Computed properties of Ca2MgAg4Cd3 (P-4m2)

Ca2MgAg4Cd3 was modelled from Ca2MgAu4Ga3 (P-4m2) by replacing Au by Ag, then replacing Ga by Cd.

Structure relaxed by r2SCAN in a DFT program. Relaxed separately: the hybrid HSE06, PBEsol and the machine-learned potential PET-MAD-S 1.6.

Computing times, on virtual CPUs of a shared AMD EPYC server
Method | k-points | One run
r2SCAN | 7×7×3 | 85 s on 1 CPU
PBEsol | 7×7×3 | 44 s on 1 CPU
HSE06 | 7×7×3 | 66 s on 8 CPUs
PET-MAD-S 1.6 | n/a | under 1 s on 1 CPU
One run is the wall time to compute the 10-atom cell from scratch, at fixed geometry with those k-points, plus any analysis of its bands, orbitals and charges, which differs between methods.

A machine-learned potential finds that this structure, once disturbed, distorts and gains at least 16 meV per atom. r2SCAN: This metal's shear constants change too much with the k-mesh or smearing to give. HSE06 tends to make a metal's bands too wide and its moments too large, so a GGA is often nearer to measurement. The density of states is a broadened average over interpolated bands, and can be 20% or more from the value at the Fermi level itself.

data_Ca2MgAg4Cd3
_symmetry_space_group_name_H-M 'P-4m2'
_symmetry_Int_Tables_number 115
_cell_length_a 4.278
_cell_length_b 4.278
_cell_length_c 12.69
_cell_angle_alpha 90
_cell_angle_beta 90
_cell_angle_gamma 90
loop_
_atom_site_label
_atom_site_fract_x
_atom_site_fract_y
_atom_site_fract_z
Mg1 0 0 0
Ca1 0 0.5 0.2421
Cd1 0.5 0.5 0
Cd2 0.5 0 0.3582
Ag1 0.5 0.5 0.5
Ag2 0 0 0.5
Ag3 0.5 0 0.1447

Property | r2SCAN | HSE06 | PBEsol | PET-MAD-S 1.6
Formation energy (eV/atom) | −0.197 | −0.185 | −0.196 | −0.201
Volume per atom (Å³) | 23.22 | 24.01 | 22.41 | 23.17
Bulk modulus (GPa) | 54 | 47 | 57 | n/a
Density of states at E_F (states/eV per atom) | 0.41 | 0.36 | 0.43 | n/a
Highest phonon at Γ (cm⁻¹) | n/a | 207 | 227 | 218

It has no band gap in r2SCAN. It has none in HSE06 either. r2SCAN+D4 in a DFT program has no result, as its dispersion term jumps near this geometry.

At 0 K, PET-MAD-S 1.6 finds almost no stiffness against one strain.